Relaxed structures: Hf2Ti3VN6

In Hf2Ti3VN6, one N atom in 12 (next to 2 Hf, 2 Ti and 2 V) was replaced by B, O or F. All runs used one cell of 24 atoms, in which the atoms and the lattice relaxed.

Hf2Ti3VN6 (Pm), spin-polarized, relaxed in PBEsol:
{"group": "Pm", "cell": {"a": 4.317, "b": 4.31, "c": 6.812, "beta": 108.45}, "sites": [["Hf", "1b", 0.165, 0.5, 0.3299], ["Hf", "1b", 0.8352, 0.5, 0.6706], ["N", "1a", 0.1673, 0, 0.3346], ["N", "1a", 0.5014, 0, 0.0026], ["N", "1a", 0.8302, 0, 0.6605], ["N", "1b", 0.3352, 0.5, 0.6706], ["N", "1b", 0.6636, 0.5, 0.3271], ["N", "1b", 0.9998, 0.5, 0.9996], ["Ti", "1a", 0.6626, 0, 0.3252], ["Ti", "1a", 0.9964, 0, 0.9926], ["Ti", "1b", 0.4984, 0.5, 0.9968], ["V", "1a", 0.3448, 0, 0.6898]]}

Hf2Ti3VN6 (Pm), spin-polarized, relaxed in HSE06 (doubtful):
{"group": "Pm", "cell": {"a": 4.346, "b": 4.344, "c": 6.853, "beta": 108.47}, "sites": [["Hf", "1b", 0.1645, 0.5, 0.3289], ["Hf", "1b", 0.8366, 0.5, 0.6733], ["N", "1a", 0.1644, 0, 0.3287], ["N", "1a", 0.5035, 0, 0.0071], ["N", "1a", 0.8317, 0, 0.6635], ["N", "1b", 0.0005, 0.5, 0.001], ["N", "1b", 0.3355, 0.5, 0.671], ["N", "1b", 0.6641, 0.5, 0.3282], ["Ti", "1a", 0.6668, 0, 0.3336], ["Ti", "1a", 0.996, 0, 0.992], ["Ti", "1b", 0.4993, 0.5, 0.9987], ["V", "1a", 0.3371, 0, 0.6742]]}

B substituting for N (next to 2 Hf, 2 Ti and 2 V) in Hf2Ti3VN6 (Pm), 1 in 12, spin-polarized, relaxed in r2SCAN:
24
Lattice="4.3834 4.3479 0 -4.3834 4.3479 0 0 -2.1739 6.5312" pbc="T T T"
N 0 2.182 0.014
N -2.185 4.348 0.015
N 2.185 4.348 0.015
N 0 6.512 0.002
N -2.181 2.175 2.133
N 2.181 2.175 2.133
N 0 0.015 2.171
Ti 0 2.168 2.157
Hf -2.185 4.348 2.163
N 0 4.333 2.154
Hf 2.185 4.348 2.163
Ti 0 6.53 2.154
N 0 2.177 4.342
B 0 6.52 4.346
V 0 -0.116 4.413
Hf -2.136 2.174 4.392
Hf 2.136 2.174 4.392
N -2.192 4.348 4.384
N 2.192 4.348 4.384
V 0 4.46 4.417
Ti -2.174 0 6.516
Ti 2.174 0 6.516
Ti 0 2.186 6.49
Ti 0 6.513 6.51

B substituting for N (next to 2 Hf, 2 Ti and 2 V) in Hf2Ti3VN6 (Pm), 1 in 12, spin-polarized, relaxed in PBEsol:
24
Lattice="4.3339 4.3284 -0.0013 -4.3339 4.3284 -0.0013 0 -2.1662 6.474" pbc="T T T"
N 0 2.163 0.003
N -2.16 4.328 0.009
N 2.16 4.328 0.009
N -2.157 2.164 2.109
Ti 0 2.166 2.102
N 2.157 2.164 2.109
Hf -2.164 4.328 2.148
N 0 4.317 2.146
Hf 2.164 4.328 2.148
Ti 0 6.49 2.12
N 0 0.015 2.167
Hf -2.108 2.163 4.345
N 0 2.163 4.302
Hf 2.108 2.163 4.345
B 0 6.492 4.303
V 0 -0.126 4.423
N -2.17 4.327 4.351
N 2.17 4.327 4.351
V 0 4.451 4.382
Ti -2.174 4.326 6.448
Ti 2.174 4.326 6.448
Ti 0 2.173 6.45
N 0 4.324 6.455
Ti 0 6.48 6.454

O substituting for N (next to 2 Hf, 2 Ti and 2 V) in Hf2Ti3VN6 (Pm), 1 in 12, spin-polarized, relaxed in r2SCAN:
24
Lattice="4.3515 4.357 -0.0008 -4.3515 4.357 -0.0008 0 -2.1797 6.538" pbc="T T T"
N 0 2.177 0.002
Ti 0 0.017 0.066
Ti 0 6.546 1.995
Ti 0 2.165 2.131
N 0 -0.013 2.188
N -2.194 2.178 2.166
N 2.194 2.178 2.166
Hf -2.162 4.357 2.152
N 0 4.37 2.189
Hf 2.162 4.357 2.152
N 0 2.18 4.344
V 0 0.01 4.399
Hf -2.119 2.178 4.399
Hf 2.119 2.178 4.399
V 0 4.347 4.449
N -2.175 4.356 4.383
N 2.175 4.356 4.383
O 0 6.534 4.355
Ti -2.147 -0.001 6.536
Ti 2.147 -0.001 6.536
N -2.188 2.177 6.535
Ti 0 2.157 6.522
N 2.188 2.177 6.535
N 0 4.358 6.533

O substituting for N (next to 2 Hf, 2 Ti and 2 V) in Hf2Ti3VN6 (Pm), 1 in 12, spin-polarized, relaxed in PBEsol (doubtful):
24
Lattice="4.2985 4.3301 0.0012 -4.2985 4.3301 0.0012 0 -2.1632 6.488" pbc="T T T"
Ti 0 0.026 0.094
Ti 0 6.508 1.97
Ti 0 2.139 2.11
N -2.163 2.164 2.138
N 2.163 2.164 2.138
Hf -2.139 4.33 2.143
Hf 2.139 4.33 2.143
N 0 -0.022 2.208
N 0 4.345 2.19
N 0 2.182 4.301
O 0 6.487 4.321
V 0 0.175 4.354
Hf -2.137 2.167 4.359
Hf 2.137 2.167 4.359
N -2.144 4.332 4.361
N 2.144 4.332 4.361
V 0 4.179 4.475
Ti -2.13 0.001 6.481
N 0 -0.002 6.453
Ti 2.13 0.001 6.481
Ti 0 2.15 6.467
N -2.156 2.166 6.488
N 2.156 2.166 6.488
N 0 4.329 6.464

F substituting for N (next to 2 Hf, 2 Ti and 2 V) in Hf2Ti3VN6 (Pm), 1 in 12, spin-polarized, relaxed in r2SCAN:
24
Lattice="4.3751 4.3656 -0.0024 -4.3751 4.3656 -0.0024 0 -2.1864 6.5748" pbc="T T T"
Ti 0 4.334 0.012
Ti 0 0.039 0.184
Ti 0 6.547 1.907
Ti 0 2.169 2.117
N 0 -0.032 2.225
N -2.221 2.181 2.192
N 2.221 2.181 2.192
Hf -2.164 4.363 2.169
N 0 4.391 2.213
Hf 2.164 4.363 2.169
V 0 0.077 4.391
Hf -2.045 2.181 4.427
N 0 2.185 4.37
Hf 2.045 2.181 4.427
N -2.188 4.363 4.405
N 2.188 4.363 4.405
F 0 6.546 4.381
V 0 4.293 4.46
N 0 -0.018 6.546
N 0 4.378 6.535
Ti -2.134 -0.005 6.565
Ti 2.134 -0.005 6.565
N -2.213 2.178 6.567
N 2.213 2.178 6.567
